NbNiCuAl (P-6m2)

NbNiCuAl was modelled from ZrNiCuAl (P-6m2) by replacing Zr by Nb.

r2SCAN: meta-GGA DFT, gave the structure
HSE06: hybrid DFT, relaxed for itself
PBEsol: plane-wave DFT, relaxed for itself

Computing times, on virtual CPUs of a shared AMD EPYC server
Method | k-points | One run
r2SCAN | 11×11×5 | 68 s on 1 CPU
PBEsol | 11×11×5 | 47 s on 1 CPU
r2SCAN+SOC | 11×11×5 | 4.4 min on 2 CPUs
HSE06 | 9×9×4 | 44 s on 6 CPUs
HISS | 9×9×4 | 53 s on 6 CPUs
PBEsol+DMFT (w2dynamics) | 14×14×6 | not given
One run is the wall time to compute the 8-atom cell from scratch, at fixed geometry with those k-points, plus any analysis of its bands, orbitals and charges, which differs between methods. DMFT's k-points and times are for primitive cells, which can have fewer atoms, and one run covers its bands and all the iterations of its loop.

The properties listed below are for a state with no moment on Ni. The resistivity is only the part that phonons cause in a perfect, ordered crystal, by the Boltzmann equation with harmonic phonons and no thermal expansion. In tests, half of 74 compounds measured 1.1 to 2 times r2SCAN's value, or 1.2 to 2.1 times PBEsol's, in part from their defects. A quarter measured more, carbides often several times as much, and a few about a third less than was computed. The mean over directions is the inverse of the mean conductivity, and is near a polycrystal's value. HSE06 tends to make a metal's bands too wide and its moments too large, so a GGA is often nearer to measurement.

data_NbNiCuAl
_symmetry_space_group_name_H-M 'P-6m2'
_symmetry_Int_Tables_number 187
_cell_length_a 4.073
_cell_length_b 4.073
_cell_length_c 7.673
_cell_angle_alpha 90
_cell_angle_beta 90
_cell_angle_gamma 120
loop_
_atom_site_label
_atom_site_fract_x
_atom_site_fract_y
_atom_site_fract_z
Al1 0.3333 0.6667 0.2556
Ni1 0.6667 0.3333 0.3343
Cu1 0 0 0.1606
Nb1 0.6667 0.3333 0
Nb2 0 0 0.5

At 0 K, r2SCAN finds no imaginary vibration in a supercell of 256 atoms.

Property | r2SCAN | HSE06 | PBEsol
Formation energy (eV/atom) | −0.298 | −0.270 | −0.293
Volume per atom (Å³) | 13.78 | 13.77 | 13.62
Resistivity from phonons at 300 K (mean over directions), in μΩ cm | 59.4 | n/a | 55.1
Bulk modulus (GPa) | n/a | n/a | 181

It has no band gap in r2SCAN, and the states at the Fermi level are mainly Nb d and Ni d. It has none in HSE06 or HISS either. Dynamical mean-field theory (PBEsol+DMFT in w2dynamics; U = 3 eV and J = 0.48 eV on Nb d; U = 8.5 eV and J = 0.93 eV on Ni d) describes the paramagnet at 600 K. Such results depend on U and J. The paramagnet is a Fermi liquid. It has a mass enhancement of 1.2 and no large unscreened d moment.